Relaxed structures: In2GaAlO6

Shear strain was applied to In2GaAlO6 between [001] and [010]. The strain is the decrease of the right angle between them, in hundredths of a radian. Indices refer to the conventional cell of the ordered crystal (Cm). Only the atoms relaxed in the strained cells.

In2GaAlO6 (Cm), +2.25% shear strain between [001] and [010], relaxed in PBEsol (VASP):
10
Lattice="0.036 3.2005 0 5.9518 0.067 -0.0013 -0.728 -1.6082 -6.0928" pbc="T T T"
O 0.488 0.01 -5.784
Al 0.526 1.609 -4.884
O 4.729 1.656 -4.453
Ga 3.443 0.042 -4.237
O 2.102 1.62 -4.066
O 3.418 0.023 -2.31
O 0.633 0.037 -2.043
In 2.051 1.629 -1.78
In 4.974 0.027 -0.837
O 3.934 1.644 -0.078

In2GaAlO6 (Cm), +4.5% shear strain between [001] and [010], relaxed in PBEsol (VASP):
10
Lattice="0.072 3.2005 0 5.9518 0.1339 -0.0013 -0.7461 -1.6162 -6.0928" pbc="T T T"
O 0.488 0.02 -5.786
Al 0.544 1.618 -4.886
O 4.749 1.712 -4.451
Ga 3.445 0.083 -4.237
O 2.117 1.64 -4.065
O 3.418 0.045 -2.31
O 0.631 0.076 -2.039
In 2.069 1.658 -1.781
In 4.975 0.052 -0.838
O 3.952 1.686 -0.077

In2GaAlO6 (Cm), +6.75% shear strain between [001] and [010], relaxed in PBEsol (VASP):
10
Lattice="0.108 3.2005 0 5.9518 0.2009 -0.0013 -0.7641 -1.6242 -6.0928" pbc="T T T"
O 0.487 0.029 -5.791
Al 0.562 1.627 -4.89
O 4.771 1.767 -4.446
Ga 3.449 0.127 -4.236
O 2.131 1.659 -4.064
O 3.417 0.069 -2.31
O 0.628 0.115 -2.035
In 2.086 1.688 -1.784
In 4.975 0.078 -0.84
O 3.972 1.729 -0.076
